Relaxed structures: SiO2

In SiO2, one Si atom in 9 was replaced by Se, Er or Yb. All runs used one cell of 27 atoms, in which the atoms and the lattice relaxed.

Se substituting for Si in SiO2 (P3221), 1 in 9, relaxed in PBEsol:
27
Lattice="-5.0777 -0.1437 5.2429 2.4125 -4.4308 5.2411 2.6836 4.6124 5.2601" pbc="T T T"
O 1.414 -1.487 3.155
Si -2.476 0.07 3.283
O -1.782 -0.979 4.287
O 1.405 0.726 4.425
Si -1.359 -2.236 5.208
Si 1.291 2.086 5.393
O 2.471 -2.278 5.94
O -0.145 -1.752 6.163
O 0.04 1.655 6.33
O 2.588 2.424 6.276
Si 1.218 -2.104 6.944
Si -1.189 2.422 7.085
O 1.088 -3.498 7.772
O 3.691 0.594 7.782
O 1.479 -0.879 7.958
Se -2.611 -0.006 8.426
O -1.614 1.649 8.448
Si 2.581 -0.034 8.783
O -1.057 -3.36 9.323
O -1.386 -0.694 9.462
O 1.782 1.119 9.573
O 3.368 -1.021 9.786
Si -1.29 -2.118 10.319
O -0.014 -1.916 11.276
O 0.102 1.95 11.425
Si -1.17 1.947 12.417
O 1.717 -0.504 12.674

Er substituting for Si in SiO2 (P3221), 1 in 9, spin-polarized, relaxed in PBEsol:
27
Lattice="-4.954 0.0473 5.5834 2.3825 -4.5549 5.4602 2.4001 4.682 5.5518" pbc="T T T"
Si -2.516 0.075 3.925
O 0.553 1.347 4.542
O -1.493 -0.886 4.741
Si -1.089 -2.304 5.414
Si 1.064 2.556 5.483
O 0.318 -2.074 6.195
O 0.326 2.594 6.925
O 2.784 -2.711 6.994
Si 1.268 -2.33 7.491
Si -1.176 2.667 7.554
O -3.792 -1.25 7.935
O 3.235 0.733 7.872
O -1.631 1.275 8.227
O 0.687 -3.579 8.324
O 1.305 -0.981 8.401
O -1.19 3.858 8.657
Si 2.318 0.113 9.057
Er -3.033 0.161 9.198
O 1.462 1.276 9.787
O 3.281 -0.578 10.173
O -0.944 -3.554 10.431
O -2.03 -1.103 10.434
Si -1.243 -2.213 11.29
O -2.304 2.262 11.304
O 0.152 -1.556 11.815
O 0.193 1.864 12.019
Si -1.306 2.095 12.597

Yb substituting for Si in SiO2 (P3221), 1 in 9, spin-polarized, relaxed in PBEsol:
27
Lattice="-4.9514 0.0541 5.5989 2.3547 -4.5184 5.4467 2.4179 4.7307 5.5895" pbc="T T T"
Si -2.53 0.104 3.951
O 0.591 1.359 4.637
O -1.532 -0.876 4.774
Si 1.068 2.609 5.53
O 0.299 -2.103 6.174
O 2.769 -2.678 7.013
O 0.339 2.676 6.979
Si 1.243 -2.291 7.486
Si -1.159 2.729 7.619
O 3.214 0.752 7.839
O -3.681 -1.296 7.955
O -1.597 1.354 8.323
O 0.692 -3.523 8.364
O 1.26 -0.919 8.364
O -1.18 3.957 8.687
Si 2.28 0.167 9.029
Yb -3.054 0.194 9.189
O 1.461 1.366 9.745
O 3.216 -0.519 10.164
O -0.984 -3.473 10.433
O -2.043 -1.006 10.5
Si 1.312 2.415 10.973
Si -1.268 -2.143 11.32
O -2.284 2.424 11.369
O 0.136 -1.516 11.854
O 0.203 1.839 12.005
Si -1.274 2.125 12.616
